Relaxed structures from a DFT study of La on As's site in As2Se3 (P21/c)

They can include metastable forms and reference structures, such as a clean host or a free molecule. Learned potentials proposed many of the starting structures, and made any amorphous part.

A periodic cell (As23LaSe36), relaxed in r2SCAN+rVV10:
60
Lattice="0 9.9959 0 0.1042 0 12.0943 12.9675 0 0.0064" pbc="T T T"
As 3.742 6.793 0.12
As 8.121 6.768 0.124
As 12.411 6.781 0.059
Se 4.433 8.849 1.147
Se 8.8 8.819 1.15
Se 12.945 8.838 1.157
Se 2.068 2.006 1.493
Se 6.239 2.018 1.492
Se 10.589 1.98 1.485
Se 6.595 5.949 1.838
Se 10.924 5.881 1.774
Se 2.204 5.986 1.81
As 10.347 7.984 2.812
As 1.598 8.135 2.801
As 5.984 8.072 2.824
As 4.825 3.05 3.195
As 0.45 2.786 3.252
As 9.269 3.026 3.264
Se 0.102 0.633 4.198
Se 4.279 0.941 4.233
Se 8.611 0.857 4.291
Se 8.866 6.939 4.488
Se 0.281 7.021 4.534
Se 4.58 7.04 4.54
Se 6.442 3.836 4.841
Se 10.875 3.757 4.81
Se 1.991 3.776 4.859
As 2.747 1.803 5.947
As 6.996 1.79 5.916
As 10.26 8.064 6.086
As 1.67 8.277 6.099
As 5.984 8.236 6.154
La 11.011 1.246 6.312
Se 11.043 6.102 7.189
Se 2.283 6.234 7.197
Se 6.665 6.193 7.216
Se 8.494 2.949 7.514
Se 4.165 3.076 7.501
Se 12.883 3.163 7.661
Se 8.807 9.044 7.812
Se 0.143 9.173 7.831
Se 4.492 9.11 7.87
As 8.216 6.944 8.907
As 3.86 6.996 8.865
As 12.529 7.037 8.861
As 2.741 2.096 9.23
As 7.06 1.945 9.281
As 11.569 2.159 9.337
Se 6.519 4.085 10.247
Se 2.307 4.187 10.349
Se 10.752 4.159 10.372
Se 2.482 8.035 10.586
Se 6.82 7.981 10.597
Se 11.101 8.038 10.561
Se 4.335 1.214 10.857
Se 8.63 1.175 10.932
Se 0.104 1.285 10.984
As 4.961 3.238 11.963
As 9.243 3.213 12.037
As 0.795 3.31 12.064

A periodic cell (As23LaSe36, charge +2), relaxed in r2SCAN+rVV10:
60
Lattice="0 9.9959 0 0.1042 0 12.0943 12.9675 0 0.0064" pbc="T T T"
As 3.813 6.837 0.104
As 8.093 6.766 0.132
As 12.418 6.838 0.105
Se 8.74 8.802 1.196
Se 0.032 8.879 1.231
Se 4.451 8.86 1.199
Se 10.502 2.055 1.404
Se 6.323 2.028 1.472
Se 2.11 2.083 1.514
Se 6.561 5.907 1.828
Se 10.906 5.884 1.769
Se 2.27 5.98 1.807
As 10.29 7.942 2.829
As 1.651 8.075 2.834
As 5.984 8.011 2.866
As 0.876 3.42 3.07
As 9.155 2.954 3.163
As 4.908 3.069 3.177
Se 12.441 1.61 4.036
Se 4.33 0.941 4.182
Se 8.6 0.834 4.272
Se 8.886 6.776 4.498
Se 0.281 7.01 4.552
Se 4.559 6.981 4.565
Se 11.037 3.419 4.721
Se 6.464 3.816 4.879
Se 2.28 3.908 4.921
As 6.978 1.738 5.915
As 2.801 1.782 5.89
As 10.229 7.939 6.104
As 1.679 8.21 6.142
As 5.968 8.188 6.156
La 10.844 1.042 6.638
Se 10.998 6.014 7.228
Se 6.598 6.148 7.259
Se 2.258 6.208 7.286
Se 8.499 2.901 7.507
Se 4.189 2.971 7.514
Se 12.847 3.003 7.654
Se 8.751 8.976 7.801
Se 0.109 9.092 7.862
Se 4.468 9.093 7.851
As 8.155 6.897 8.941
As 3.867 7.013 8.909
As 12.507 6.957 8.902
As 7.034 1.887 9.275
As 2.777 1.999 9.253
As 11.569 2.119 9.412
Se 6.51 4.066 10.177
Se 2.307 4.137 10.273
Se 10.791 4.153 10.357
Se 6.791 7.989 10.615
Se 11.103 8.034 10.587
Se 2.494 8.058 10.626
Se 4.388 1.205 10.906
Se 8.622 1.165 10.915
Se 0.096 1.241 11.05
As 9.158 3.263 11.938
As 0.799 3.317 11.989
As 5.027 3.265 11.952

A periodic cell (As23LaSe36, charge -2), relaxed in r2SCAN+rVV10:
60
Lattice="0 9.9959 0 0.1042 0 12.0943 12.9675 0 0.0064" pbc="T T T"
As 7.958 6.71 0.117
As 3.712 6.786 0.148
As 12.344 6.779 0.065
Se 4.323 8.828 1.233
Se 8.659 8.764 1.157
Se 12.919 8.809 1.194
Se 2.083 1.96 1.512
Se 6.328 1.983 1.501
Se 10.608 1.971 1.457
Se 2.155 5.927 1.819
Se 10.86 5.863 1.773
Se 6.413 5.847 1.901
As 10.221 7.958 2.802
As 1.567 8.06 2.834
As 5.876 7.979 2.89
As 4.95 3.063 3.197
As 9.285 3.116 3.2
As 0.514 2.766 3.283
Se 0.079 0.637 4.221
Se 8.632 0.933 4.186
Se 4.47 0.908 4.367
Se 8.759 6.991 4.503
Se 0.242 6.97 4.577
Se 4.499 7.021 4.647
Se 2.123 3.717 4.849
Se 10.841 3.8 4.802
Se 6.536 3.877 4.802
As 7.099 1.779 5.897
As 2.839 1.742 5.973
As 1.658 8.211 6.134
As 10.173 8.163 6.07
As 5.932 8.325 6.185
La 10.95 1.265 6.292
Se 10.877 6.162 7.202
Se 2.258 6.183 7.258
Se 6.549 6.191 7.325
Se 4.215 3.058 7.535
Se 8.577 3.08 7.453
Se 8.817 9.384 7.544
Se 12.931 3.105 7.614
Se 0.076 9.132 7.812
Se 4.42 9.105 7.903
As 12.408 7.008 8.846
As 3.854 6.963 8.915
As 8.108 6.705 8.979
As 7.155 2.082 9.222
As 2.825 2.053 9.276
As 11.617 2.131 9.287
Se 6.613 4.179 10.29
Se 2.311 4.135 10.375
Se 10.854 4.133 10.352
Se 6.752 7.908 10.601
Se 2.436 8.009 10.62
Se 11.009 8 10.577
Se 8.697 1.18 10.84
Se 0.127 1.2 10.945
Se 4.418 1.172 10.871
As 5.059 3.186 12.005
As 9.308 3.19 11.99
As 0.8 3.209 12.065

A periodic cell (As23LaSe36, charge -1, atomic moments summing to 0.5 μB), relaxed in r2SCAN+rVV10:
60
Lattice="0 9.9959 0 0.1042 0 12.0943 12.9675 0 0.0064" pbc="T T T"
As 8.014 6.738 0.136
As 3.707 6.788 0.139
As 12.366 6.765 0.074
Se 4.34 8.837 1.205
Se 8.706 8.785 1.166
Se 12.927 8.806 1.189
Se 2.062 1.983 1.502
Se 6.286 1.979 1.498
Se 10.614 1.97 1.47
Se 2.168 5.938 1.822
Se 10.872 5.87 1.785
Se 6.478 5.911 1.87
As 10.264 7.969 2.82
As 1.574 8.075 2.831
As 5.909 8.036 2.86
As 4.895 3.04 3.206
As 9.296 3.091 3.223
As 0.475 2.781 3.267
Se 0.071 0.644 4.205
Se 8.625 0.914 4.215
Se 4.351 0.936 4.267
Se 8.792 6.979 4.504
Se 0.251 6.976 4.566
Se 4.534 7.032 4.603
Se 2.065 3.756 4.846
Se 10.847 3.78 4.824
Se 6.491 3.856 4.834
As 7.092 1.802 5.912
As 2.78 1.784 5.95
As 10.209 8.126 6.085
As 1.649 8.222 6.13
As 5.964 8.258 6.195
La 10.968 1.24 6.3
Se 10.912 6.127 7.21
Se 2.265 6.193 7.241
Se 6.595 6.191 7.29
Se 8.552 3.041 7.488
Se 4.192 3.05 7.519
Se 12.913 3.105 7.625
Se 8.857 9.287 7.635
Se 0.088 9.127 7.827
Se 4.441 9.11 7.893
As 3.839 6.994 8.903
As 12.438 6.999 8.855
As 8.137 6.818 8.973
As 7.14 1.991 9.246
As 2.797 2.046 9.253
As 11.603 2.124 9.3
Se 6.574 4.093 10.283
Se 10.824 4.131 10.349
Se 2.311 4.13 10.358
Se 6.752 7.935 10.623
Se 2.434 8.023 10.613
Se 11.054 8.01 10.581
Se 4.4 1.174 10.861
Se 8.695 1.158 10.876
Se 0.12 1.215 10.957
As 5.016 3.191 11.977
As 9.303 3.186 12.004
As 0.785 3.238 12.053

A periodic cell (As23LaSe36, charge +1, atomic moments summing to 0.7 μB), relaxed in r2SCAN+rVV10:
60
Lattice="0 9.9959 0 0.1042 0 12.0943 12.9675 0 0.0064" pbc="T T T"
As 3.722 6.825 0.109
As 8.094 6.795 0.118
As 12.403 6.817 0.056
Se 8.763 8.826 1.181
Se 4.402 8.865 1.169
Se 12.917 8.856 1.193
Se 10.632 2.035 1.446
Se 2.017 2.057 1.453
Se 6.263 2.054 1.497
Se 10.906 5.87 1.742
Se 2.188 5.971 1.787
Se 6.55 5.952 1.811
As 10.322 7.952 2.809
As 1.594 8.099 2.799
As 5.955 8.059 2.834
As 4.838 3.061 3.205
As 9.32 3.016 3.251
As 0.43 2.705 3.353
Se 0.118 0.549 4.237
Se 4.292 0.941 4.224
Se 8.674 0.853 4.277
Se 8.862 6.879 4.493
Se 0.279 6.984 4.536
Se 4.552 7.007 4.542
Se 11.04 3.723 4.709
Se 1.98 3.752 4.891
Se 6.462 3.817 4.851
As 7.03 1.76 5.898
As 2.763 1.762 5.955
As 10.256 8.018 6.076
As 1.68 8.233 6.098
As 5.95 8.223 6.142
La 11.021 1.175 6.365
Se 11.025 6.075 7.209
Se 2.27 6.209 7.233
Se 6.624 6.196 7.236
Se 8.523 2.942 7.478
Se 4.173 3.054 7.502
Se 12.907 3.113 7.654
Se 8.794 9.041 7.778
Se 0.147 9.14 7.829
Se 4.46 9.127 7.851
As 3.847 7.028 8.881
As 8.185 6.969 8.911
As 12.522 7.019 8.874
As 7.081 1.966 9.295
As 2.745 2.12 9.255
As 11.55 2.158 9.333
Se 6.57 4.122 10.25
Se 2.311 4.222 10.344
Se 10.756 4.184 10.329
Se 6.8 8.024 10.6
Se 2.458 8.08 10.591
Se 11.095 8.059 10.554
Se 8.66 1.198 10.929
Se 4.379 1.269 10.872
Se 13.035 1.323 11.02
As 5.007 3.306 11.975
As 9.252 3.262 12.003
As 0.757 3.383 12.038

A periodic cell (As23LaSe36), relaxed in r2SCAN+rVV10:
60
Lattice="0 9.9959 0 0.1042 0 12.0943 12.9675 0 0.0064" pbc="T T T"
As 12.443 6.864 0.136
As 3.763 6.761 0.151
As 8.121 6.761 0.157
Se 4.421 8.812 1.196
Se 8.748 8.825 1.198
Se 0.111 8.91 1.199
Se 6.247 2.037 1.484
Se 10.598 2.005 1.478
Se 2.016 2.099 1.498
Se 2.16 5.959 1.812
Se 10.958 5.973 1.844
Se 6.592 5.926 1.861
As 5.985 8.036 2.868
As 1.643 8.074 2.866
As 10.343 8.076 2.852
As 4.857 3.047 3.244
As 9.156 2.983 3.185
As 0.631 3.111 3.177
Se 0.057 0.964 4.139
Se 8.55 0.873 4.205
Se 4.315 0.931 4.256
Se 0.247 7.018 4.578
Se 4.596 6.998 4.595
Se 8.96 6.999 4.562
Se 2.237 3.885 4.821
Se 6.487 3.823 4.884
Se 10.688 3.782 4.864
As 7.071 1.75 5.919
As 11.514 1.771 5.871
As 2.766 1.856 5.947
As 10.401 8.16 6.139
As 1.652 8.23 6.165
As 5.99 8.233 6.181
Se 6.739 6.206 7.236
Se 10.975 6.121 7.257
Se 2.24 6.194 7.265
Se 12.844 2.877 7.469
Se 4.177 3.061 7.544
Se 8.515 2.976 7.579
Se 8.814 9.107 7.803
Se 4.478 9.071 7.89
Se 0.161 9.055 7.953
As 12.509 6.922 8.939
As 3.867 6.957 8.899
As 8.268 6.999 8.931
La 10.923 1.25 9.086
As 2.731 2.014 9.247
As 6.95 2.056 9.25
Se 10.866 4.006 10.295
Se 2.139 4.11 10.256
Se 6.465 4.163 10.278
Se 2.519 8.01 10.625
Se 6.824 7.98 10.631
Se 11.066 8.03 10.592
Se 0.281 1.055 10.864
Se 4.338 1.23 10.915
Se 8.484 1.21 10.98
As 0.563 3.131 11.892
As 4.936 3.27 12.002
As 9.349 3.302 11.965

A periodic cell (As23LaSe36, charge +2), relaxed in r2SCAN+rVV10:
60
Lattice="0 9.9959 0 0.1042 0 12.0943 12.9675 0 0.0064" pbc="T T T"
As 0.894 3.735 0.069
As 3.809 6.892 0.092
As 12.471 6.92 0.091
As 8.104 6.715 0.155
Se 0.029 9.004 1.109
Se 8.75 8.766 1.201
Se 4.502 8.901 1.185
Se 6.293 2.036 1.526
Se 2.085 2.169 1.458
Se 10.475 1.995 1.608
Se 6.543 5.885 1.837
Se 11.022 5.936 1.774
Se 2.242 6.088 1.79
As 10.345 7.991 2.833
As 1.637 8.227 2.763
As 5.991 8.003 2.861
As 0.615 3.097 3.206
As 9.025 2.996 3.296
As 4.89 3.074 3.274
Se 0.075 0.917 4.066
Se 8.493 0.831 4.229
Se 4.272 0.955 4.251
Se 8.984 6.837 4.515
Se 4.524 6.987 4.538
Se 0.314 7.094 4.493
Se 10.701 3.732 4.874
Se 2.178 3.889 4.857
Se 6.454 3.771 4.983
As 11.497 1.694 5.795
As 2.704 1.819 5.939
As 7.024 1.65 5.951
As 10.402 7.99 6.1
As 5.959 8.178 6.123
As 1.713 8.268 6.111
Se 6.572 6.143 7.246
Se 2.264 6.241 7.233
Se 11.078 6.007 7.254
Se 12.774 2.701 7.495
Se 8.55 2.821 7.592
Se 4.141 3.001 7.562
Se 8.734 8.93 7.707
Se 4.49 9.125 7.83
Se 0.191 9.06 7.941
La 10.82 0.941 8.834
As 8.166 6.873 8.898
As 12.598 6.906 8.897
As 3.873 7.055 8.884
As 6.968 1.941 9.268
As 2.772 2.071 9.34
Se 6.587 4.095 10.251
Se 2.363 4.273 10.264
Se 10.982 3.659 10.425
Se 11.076 7.998 10.522
Se 6.825 7.938 10.612
Se 2.513 8.13 10.6
Se 8.512 1.048 10.971
Se 4.383 1.268 10.961
Se 12.531 2.025 11.128
As 5.056 3.318 12.014
As 9.19 3.103 12.096

A periodic cell (As23LaSe36, charge -2), relaxed in r2SCAN+rVV10:
60
Lattice="0 9.9959 0 0.1042 0 12.0943 12.9675 0 0.0064" pbc="T T T"
As 7.938 6.744 0.121
As 12.31 6.838 0.111
As 3.728 6.765 0.16
Se 8.6 8.802 1.183
Se 0.027 8.858 1.201
Se 4.316 8.799 1.263
Se 2.099 1.994 1.469
Se 6.387 2.015 1.47
Se 10.659 2.003 1.453
Se 2.119 5.91 1.803
Se 10.821 5.95 1.819
Se 6.421 5.823 1.918
As 10.195 8.057 2.826
As 5.875 7.945 2.921
As 1.568 8.007 2.86
As 9.212 3.045 3.128
As 0.763 3.037 3.156
As 5.054 3.087 3.22
Se 0.089 0.941 4.151
Se 8.707 0.924 4.21
Se 4.608 0.885 4.414
Se 0.204 6.945 4.593
Se 8.829 7.073 4.585
Se 4.487 7 4.68
Se 2.38 3.79 4.795
Se 6.65 3.883 4.802
Se 10.799 3.866 4.755
As 11.569 1.88 5.841
As 7.219 1.741 5.922
As 2.937 1.764 5.944
As 10.282 8.342 6.115
As 1.62 8.177 6.158
As 5.91 8.324 6.198
Se 10.814 6.228 7.224
Se 2.202 6.156 7.286
Se 6.582 6.2 7.334
Se 12.902 2.981 7.421
Se 4.259 3.064 7.548
Se 8.636 3.119 7.541
Se 8.785 9.378 7.635
Se 0.121 9.04 7.939
Se 4.379 9.076 7.91
La 10.945 1.336 8.926
As 3.837 6.922 8.92
As 12.358 6.915 8.905
As 8.113 6.809 8.985
As 7.097 2.201 9.212
As 2.834 2.017 9.261
Se 11.011 4.028 10.302
Se 2.227 4.099 10.283
Se 6.601 4.271 10.321
Se 2.452 7.977 10.638
Se 6.71 7.95 10.618
Se 10.956 8.029 10.587
Se 0.243 1.037 10.799
Se 4.454 1.201 10.88
Se 8.607 1.251 10.902
As 0.635 3.055 11.884
As 9.462 3.325 11.928
As 5.069 3.223 12.022

A periodic cell (As23LaSe36, charge +1, atomic moments summing to 0.6 μB), relaxed in r2SCAN+rVV10:
60
Lattice="0 9.9959 0 0.1042 0 12.0943 12.9675 0 0.0064" pbc="T T T"
As 3.745 6.836 0.106
As 8.086 6.774 0.136
As 12.475 6.938 0.105
Se 8.712 8.826 1.198
Se 4.424 8.862 1.185
Se 0.081 9.005 1.152
Se 2.082 2.143 1.496
Se 6.275 2.077 1.496
Se 10.582 2.054 1.516
Se 6.549 5.923 1.829
Se 2.151 6.035 1.78
Se 10.991 5.997 1.785
As 10.323 8.067 2.826
As 1.653 8.161 2.813
As 5.954 8.026 2.857
As 9.116 3.025 3.21
As 0.654 3.129 3.194
As 4.881 3.086 3.258
Se 0.069 0.958 4.082
Se 8.539 0.879 4.172
Se 4.309 0.953 4.237
Se 8.963 6.931 4.518
Se 0.266 7.08 4.523
Se 4.53 6.98 4.551
Se 6.476 3.82 4.934
Se 10.706 3.781 4.864
Se 2.218 3.901 4.858
As 11.512 1.744 5.808
As 7.063 1.713 5.899
As 2.736 1.833 5.924
As 10.375 8.092 6.107
As 5.942 8.196 6.136
As 1.672 8.266 6.127
Se 2.219 6.23 7.243
Se 6.628 6.173 7.239
Se 11.009 6.092 7.256
Se 12.827 2.774 7.471
Se 8.534 2.915 7.575
Se 4.148 3.017 7.556
Se 8.72 9.026 7.721
Se 4.466 9.109 7.847
Se 0.171 9.078 7.935
La 10.831 1.071 8.907
As 12.54 6.944 8.914
As 3.841 7.018 8.878
As 8.182 6.958 8.909
As 2.747 2.026 9.284
As 6.96 2.015 9.251
Se 2.19 4.164 10.249
Se 6.504 4.15 10.244
Se 10.98 3.79 10.299
Se 11.069 8.061 10.549
Se 6.792 7.997 10.61
Se 2.494 8.098 10.594
Se 4.348 1.274 10.949
Se 8.49 1.169 10.977
Se 12.837 1.427 11.07
As 4.992 3.326 12.002
As 9.353 3.252 11.961
As 0.739 3.398 12.046

A periodic cell (As47LaSe72), relaxed in r2SCAN+rVV10:
120
Lattice="0.1042 9.9959 12.0943 -0.1042 9.9959 -12.0943 -12.9675 9.9959 -0.0064" pbc="T T T"
Se -2.474 12.03 -10.65
Se -6.447 15.92 -10.253
As -11.363 18.045 -9.297
As -3.894 13.022 -8.928
Se -0.093 10.917 -7.978
Se -4.47 10.899 -7.928
Se -12.754 17.021 -7.55
Se -8.438 17.021 -7.524
Se -2.33 13.809 -7.264
Se -6.59 13.802 -7.219
As -5.953 11.733 -6.201
As -1.554 11.805 -6.223
As -10.307 21.823 -6.179
As -2.662 8.217 -5.993
As -11.356 18.256 -5.976
As -7.033 18.253 -5.928
Se -2.057 6.193 -4.876
Se -10.757 16.232 -4.865
Se -6.384 16.209 -4.866
Se -2.097 16.173 -4.86
Se -0.239 12.933 -4.636
Se -8.886 13.021 -4.585
Se -8.903 23.029 -4.586
Se -4.536 12.97 -4.544
Se -4.228 9.129 -4.295
Se -12.851 19.102 -4.179
Se -8.56 19.112 -4.224
Se -4.233 19.107 -4.21
As -4.798 7.017 -3.188
As -0.491 6.976 -3.201
As -9.148 17.007 -3.209
As -4.805 16.994 -3.197
As -0.53 16.957 -3.189
La -2.109 11.294 -3.022
As -10.295 12.008 -2.871
As -6.081 12.036 -2.857
As -10.344 21.996 -2.861
As -6.009 22 -2.861
Se -2.261 4.12 -1.853
Se -10.88 14.12 -1.872
Se -2.241 14.019 -1.826
Se -6.594 14.149 -1.843
Se -10.907 24.098 -1.844
Se -6.223 7.997 -1.476
Se -1.931 8.022 -1.505
Se -10.53 18.021 -1.475
Se -6.224 17.998 -1.473
Se -1.915 18.014 -1.478
Se -0.091 1.229 -1.201
Se -8.714 11.219 -1.205
Se -12.82 21.063 -1.217
Se -8.741 21.212 -1.199
Se -4.431 21.209 -1.196
Se -4.561 11.2 -1.134
As -12.402 13.27 -0.157
As -12.454 23.124 -0.181
As -3.782 3.26 -0.141
As -8.098 13.263 -0.115
As -3.708 13.302 -0.141
As -8.119 23.259 -0.144
As -4.822 6.767 0.135
As -0.48 6.845 0.143
As -0.532 16.736 0.09
As -9.152 16.771 0.125
As -4.822 16.763 0.118
As -9.158 26.747 0.114
Se -12.839 28.791 1.132
Se -8.503 8.81 1.162
Se -4.176 8.821 1.183
Se -8.508 18.816 1.186
Se -4.182 18.818 1.169
Se -12.797 18.876 1.205
Se -10.989 12.031 1.413
Se -6.703 12.018 1.466
Se -2.346 11.993 1.463
Se -6.712 22.029 1.461
Se -10.943 22.076 1.516
Se -1.997 5.951 1.828
Se -10.703 15.917 1.813
Se -6.334 15.912 1.842
Se -2.029 15.905 1.828
Se -10.678 25.911 1.829
As -6.935 8.043 2.841
As -6.934 18.022 2.844
As -2.59 18.033 2.808
As -2.598 8.053 2.857
As -11.271 18.017 2.873
As -12.364 13.049 3.159
As -8.093 13.044 3.199
As -3.772 12.986 3.172
As -8.089 23.034 3.207
As -12.377 23.053 3.19
Se -8.674 10.934 4.204
Se -4.367 10.889 4.207
Se 0 10.941 4.214
Se -8.659 20.916 4.215
Se -3.986 17.009 4.549
Se -4.003 7.021 4.565
Se -12.681 17.001 4.584
Se -8.332 17 4.575
Se -6.49 13.823 4.847
Se -10.767 13.853 4.783
Se -2.224 13.798 4.853
Se -10.828 23.828 4.889
As -5.882 11.773 5.915
As -1.546 11.76 5.908
As -10.184 21.771 5.918
As -2.606 8.239 6.18
As -11.283 18.235 6.178
As -6.96 18.258 6.156
Se -10.631 16.181 7.224
Se -6.229 16.228 7.215
Se -4.481 13.003 7.512
Se -0.162 13.005 7.511
Se -12.795 19.073 7.896
Se -8.462 19.08 7.886
As -9.056 16.958 8.884
As -1.572 12.003 9.233
Se -6.477 14.118 10.239
Se -10.443 17.986 10.608

A periodic cell (As47LaSe72, charge +2), relaxed in r2SCAN+rVV10:
120
Lattice="0.1042 9.9959 12.0943 -0.1042 9.9959 -12.0943 -12.9675 9.9959 -0.0064" pbc="T T T"
Se -2.453 12.017 -10.663
Se -6.432 15.915 -10.274
As -11.351 18.055 -9.323
As -3.887 13.01 -8.958
Se -4.463 10.877 -7.964
Se -0.107 10.925 -8.027
Se -12.726 17.011 -7.583
Se -8.439 17.002 -7.548
Se -2.338 13.818 -7.28
Se -6.533 13.798 -7.206
As -1.583 11.784 -6.302
As -5.939 11.694 -6.237
As -10.414 21.805 -6.198
As -2.678 8.136 -6.066
As -11.314 18.234 -6.015
As -7.032 18.233 -5.952
Se -2.041 6.153 -4.9
Se -2.02 16.124 -4.875
Se -10.79 16.223 -4.865
Se -6.433 16.184 -4.874
Se -0.298 12.804 -4.611
Se -8.862 13.019 -4.597
Se -8.993 22.974 -4.559
Se -4.502 12.883 -4.538
Se -4.319 9.022 -4.411
Se -8.559 19.107 -4.253
Se -4.211 19.042 -4.216
Se -12.839 19.101 -4.209
La -2.217 11.005 -3.303
As -4.852 6.94 -3.228
As -0.502 6.987 -3.231
As -4.844 16.949 -3.217
As -9.16 17.018 -3.227
As -0.461 16.967 -3.226
As -10.282 12.009 -2.883
As -6.11 11.982 -2.871
As -10.326 22.017 -2.774
As -5.993 21.982 -2.837
Se -2.262 4.108 -1.885
Se -10.873 14.125 -1.896
Se -6.566 14.11 -1.865
Se -10.775 24.196 -1.819
Se -1.963 8.089 -1.574
Se -2.052 13.648 -1.628
Se -6.217 7.978 -1.51
Se -6.235 17.971 -1.496
Se -1.91 17.956 -1.521
Se -10.539 18.072 -1.518
Se -0.07 1.221 -1.216
Se -4.562 11.088 -1.172
Se -8.698 11.216 -1.214
Se -4.407 21.191 -1.192
Se -8.72 21.234 -1.148
Se -0.563 11.948 -0.941
As -3.759 3.254 -0.155
As -12.411 13.282 -0.193
As -8.101 13.269 -0.13
As -8.036 23.284 -0.105
As -3.893 13.128 -0.011
As -4.805 6.767 0.117
As -0.475 6.919 0.082
As -4.843 16.727 0.094
As -9.182 16.806 0.083
As -0.489 16.778 0.073
As -12.07 23.637 0.128
As -9.074 26.806 0.066
Se -8.481 18.833 1.147
Se -4.182 18.78 1.131
Se -12.875 18.992 1.099
Se -12.829 28.825 1.132
Se -4.201 8.824 1.187
Se -8.46 8.854 1.158
Se -10.989 12.065 1.398
Se -6.726 12.033 1.488
Se -10.884 22.043 1.497
Se -6.651 22.012 1.472
Se -2.542 12.003 1.611
Se -1.945 5.999 1.783
Se -6.361 15.885 1.814
Se -1.978 15.879 1.784
Se -10.781 16.027 1.758
Se -10.558 25.936 1.814
As -6.916 8.03 2.836
As -2.604 8.065 2.847
As -6.945 17.998 2.816
As -2.599 17.986 2.767
As -11.295 18.151 2.779
As -12.385 13.074 3.126
As -8.169 13.041 3.216
As -12.374 23.007 3.224
As -8.013 23.047 3.211
As -3.94 13.042 3.323
Se -8.755 10.923 4.205
Se -0.02 10.899 4.195
Se -8.632 20.93 4.197
Se -4.49 10.905 4.266
Se -3.979 6.981 4.545
Se -3.99 16.923 4.484
Se -8.395 16.995 4.513
Se -12.657 17.083 4.501
Se -10.818 13.868 4.791
Se -6.628 13.812 4.916
Se -2.222 13.787 4.865
Se -10.827 23.815 4.881
As -1.559 11.741 5.907
As -10.151 21.761 5.915
As -5.991 11.755 5.982
As -6.981 18.211 6.096
As -11.258 18.274 6.136
As -2.584 8.181 6.175
Se -10.619 16.205 7.175
Se -6.301 16.173 7.184
Se -4.514 12.98 7.514
Se -0.153 12.974 7.489
Se -8.431 19.101 7.839
Se -12.775 19.091 7.864
As -9.046 16.994 8.842
As -1.559 11.984 9.222
Se -6.454 14.113 10.24
Se -10.409 18.025 10.586

A periodic cell (As47LaSe72, charge +1, atomic moments summing to 0.6 μB), relaxed in r2SCAN+rVV10:
120
Lattice="0.1042 9.9959 12.0943 -0.1042 9.9959 -12.0943 -12.9675 9.9959 -0.0064" pbc="T T T"
Se -2.46 11.999 -10.661
Se -6.436 15.899 -10.261
As -11.366 18.036 -9.303
As -3.88 12.994 -8.942
Se -0.105 10.901 -8.017
Se -4.463 10.866 -7.947
Se -12.75 17.001 -7.559
Se -8.445 16.994 -7.535
Se -2.317 13.791 -7.275
Se -6.547 13.782 -7.209
As -1.564 11.765 -6.268
As -5.939 11.692 -6.219
As -10.368 21.785 -6.197
As -2.679 8.148 -6.031
As -11.345 18.233 -5.992
As -7.037 18.223 -5.938
Se -2.054 6.151 -4.882
Se -2.065 16.111 -4.856
Se -10.785 16.215 -4.858
Se -6.422 16.177 -4.861
Se -0.259 12.819 -4.618
Se -8.858 12.998 -4.579
Se -8.964 22.962 -4.563
Se -4.506 12.902 -4.538
Se -4.285 9.043 -4.357
Se -12.85 19.083 -4.186
Se -8.56 19.097 -4.236
Se -4.21 19.053 -4.201
As -4.833 6.951 -3.204
As -0.502 6.961 -3.214
La -2.185 11.109 -3.191
As -0.499 16.927 -3.199
As -9.162 17.002 -3.217
As -4.833 16.951 -3.202
As -10.279 11.988 -2.87
As -6.082 11.992 -2.853
As -5.995 21.966 -2.854
As -10.343 21.963 -2.816
Se -2.262 4.093 -1.873
Se -10.886 14.103 -1.888
Se -6.587 14.113 -1.852
Se -2.089 13.782 -1.765
Se -10.89 24.091 -1.825
Se -6.224 7.973 -1.492
Se -1.95 8.046 -1.544
Se -10.543 18.035 -1.496
Se -6.231 17.97 -1.48
Se -1.911 17.951 -1.49
Se -0.077 1.195 -1.211
Se -4.538 11.136 -1.15
Se -8.697 11.198 -1.203
Se -8.732 21.199 -1.17
Se -4.411 21.179 -1.2
Se -0.241 11.369 -1.003
As -3.767 3.236 -0.151
As -12.408 13.248 -0.179
As -8.097 13.248 -0.116
As -3.718 13.218 -0.125
As -8.08 23.254 -0.128
As -12.305 23.314 -0.004
As -4.815 6.755 0.128
As -0.476 6.876 0.11
As -4.834 16.727 0.109
As -0.501 16.725 0.091
As -9.167 16.777 0.1
As -9.137 26.748 0.104
Se -12.85 28.787 1.135
Se -8.498 8.81 1.163
Se -4.187 8.81 1.188
Se -8.495 18.807 1.173
Se -4.185 18.78 1.153
Se -12.831 18.924 1.162
Se -10.987 12.019 1.398
Se -6.7 12.015 1.477
Se -2.395 12.019 1.53
Se -10.889 22.026 1.537
Se -6.677 22.008 1.464
Se -1.96 5.961 1.803
Se -6.347 15.88 1.831
Se -2 15.868 1.812
Se -10.741 15.951 1.779
Se -10.636 25.906 1.839
As -6.935 8.018 2.837
As -6.941 17.988 2.837
As -2.6 17.983 2.789
As -11.267 18.06 2.831
As -2.603 8.04 2.856
As -12.368 13.041 3.131
As -8.122 13.018 3.207
As -3.831 13.008 3.235
As -12.351 23.013 3.223
As -8.041 23.025 3.214
Se -8.714 10.904 4.202
Se -4.409 10.889 4.223
Se -0.006 10.903 4.21
Se -8.633 20.906 4.212
Se -3.992 16.933 4.515
Se -12.662 17.019 4.541
Se -8.368 16.97 4.546
Se -3.989 6.977 4.56
Se -10.787 13.836 4.779
Se -6.555 13.798 4.886
Se -2.209 13.78 4.866
Se -10.806 23.803 4.905
As -5.918 11.744 5.937
As -1.547 11.735 5.911
As -10.153 21.744 5.93
As -6.977 18.204 6.133
As -2.59 8.176 6.189
As -11.27 18.225 6.168
Se -10.628 16.16 7.206
Se -6.272 16.17 7.205
Se -4.489 12.971 7.514
Se -0.151 12.971 7.506
Se -12.783 19.05 7.895
Se -8.448 19.061 7.873
As -9.057 16.946 8.874
As -1.56 11.973 9.228
Se -6.471 14.091 10.23
Se -10.441 17.978 10.601
